Relaxed structures: PbSnSeTe

In PbSnSeTe, a fraction x of the Te atoms was replaced by S. Every composition used one cell of 8 atoms with 2 of these sites, and the atoms and the lattice relaxed.

PbSnSeTe (C2/m), relaxed in r2SCAN (our DFT code):
{"group": "C2/m", "cell": {"a": 14.776, "b": 4.435, "c": 7.644, "beta": 99.7}, "sites": [["Pb", "4i", 0.2428, 0, 0.2692], ["Se", "4i", 0.1133, 0.5, 0.3701], ["Sn", "2b", 0, 0.5, 0], ["Sn", "2c", 0, 0, 0.5], ["Te", "4i", 0.1284, 0, 0.8756]]}

PbSnSeTe (C2/m), relaxed in PBEsol (our DFT code):
{"group": "C2/m", "cell": {"a": 14.597, "b": 4.372, "c": 7.538, "beta": 99.74}, "sites": [["Pb", "4i", 0.2434, 0, 0.272], ["Se", "4i", 0.1127, 0.5, 0.3702], ["Sn", "2b", 0, 0.5, 0], ["Sn", "2c", 0, 0, 0.5], ["Te", "4i", 0.129, 0, 0.8761]]}

PbSnSeTe (C2/m), relaxed in vdW-DF2 (VASP):
{"group": "C2/m", "cell": {"a": 15.359, "b": 4.626, "c": 8.003, "beta": 99.92}, "sites": [["Pb", "4i", 0.2434, 0, 0.2679], ["Se", "4i", 0.1165, 0.5, 0.3724], ["Sn", "2b", 0, 0.5, 0], ["Sn", "2c", 0, 0, 0.5], ["Te", "4i", 0.1282, 0, 0.8751]]}

PbSnSeTe (C2/m), relaxed in HSE06 (our DFT code):
{"group": "C2/m", "cell": {"a": 14.747, "b": 4.425, "c": 7.639, "beta": 99.77}, "sites": [["Pb", "4i", 0.2428, 0, 0.2686], ["Se", "4i", 0.1136, 0.5, 0.3703], ["Sn", "2b", 0, 0.5, 0], ["Sn", "2c", 0, 0, 0.5], ["Te", "4i", 0.1285, 0, 0.8757]]}

PbSnSeTe (C2/m), relaxed in LDA (CP2K):
{"group": "C2/m", "cell": {"a": 14.42, "b": 4.328, "c": 7.455, "beta": 99.71}, "sites": [["Pb", "4i", 0.2433, 0, 0.272], ["Se", "4i", 0.1136, 0.5, 0.3705], ["Sn", "2b", 0, 0.5, 0], ["Sn", "2c", 0, 0, 0.5], ["Te", "4i", 0.1299, 0, 0.8762]]}

Pb2Sn2Se2TeS (Cm), relaxed in PBEsol (our DFT code):
{"group": "Cm", "cell": {"a": 14.215, "b": 4.283, "c": 7.405, "beta": 99.88}, "sites": [["Pb", "2a", 0.2421, 0, 0.25], ["Pb", "2a", 0.2452, 0.5, 0.7436], ["S", "2a", 0.1263, 0, 0.8763], ["Se", "2a", 0.1139, 0.5, 0.3731], ["Se", "2a", 0.3757, 0, 0.6274], ["Sn", "2a", 0.0025, 0, 0.5173], ["Sn", "2a", 0.012, 0.5, 0.9853], ["Te", "2a", 0.3823, 0.5, 0.1272]]}

Pb2Sn2Se2TeS (Cm), relaxed in vdW-DF2 (VASP):
{"group": "Cm", "cell": {"a": 15.582, "b": 4.496, "c": 7.77, "beta": 99.01}, "sites": [["Pb", "2a", 0.2299, 0, 0.2383], ["Pb", "2a", 0.2343, 0.5, 0.7452], ["S", "2a", 0.141, 0, 0.8809], ["Se", "2a", 0.1288, 0.5, 0.3799], ["Se", "2a", 0.3876, 0, 0.6332], ["Sn", "2a", 0.4914, 0.5, 0.5111], ["Sn", "2a", 0.4978, 0, 0.9808], ["Te", "2a", 0.3893, 0.5, 0.1307]]}

Pb2Sn2Se2TeS (Cm), relaxed in LDA (CP2K):
{"group": "Cm", "cell": {"a": 14.035, "b": 4.235, "c": 7.329, "beta": 99.86}, "sites": [["Pb", "2a", 0.241, 0, 0.2461], ["Pb", "2a", 0.2453, 0.5, 0.7411], ["S", "2a", 0.1279, 0, 0.8803], ["Se", "2a", 0.1156, 0.5, 0.3771], ["Se", "2a", 0.3757, 0, 0.6305], ["Sn", "2a", 0.0021, 0, 0.5134], ["Sn", "2a", 0.0111, 0.5, 0.9823], ["Te", "2a", 0.3813, 0.5, 0.1291]]}

PbSnSeS (C2/m), relaxed in HSE06 (our DFT code):
{"group": "C2/m", "cell": {"a": 14.077, "b": 4.236, "c": 7.332, "beta": 99.93}, "sites": [["Pb", "4i", 0.2454, 0.5, 0.7602], ["S", "4i", 0.117, 0, 0.872], ["Se", "4i", 0.1251, 0.5, 0.3747], ["Sn", "2b", 0, 0.5, 0], ["Sn", "2c", 0, 0, 0.5]]}
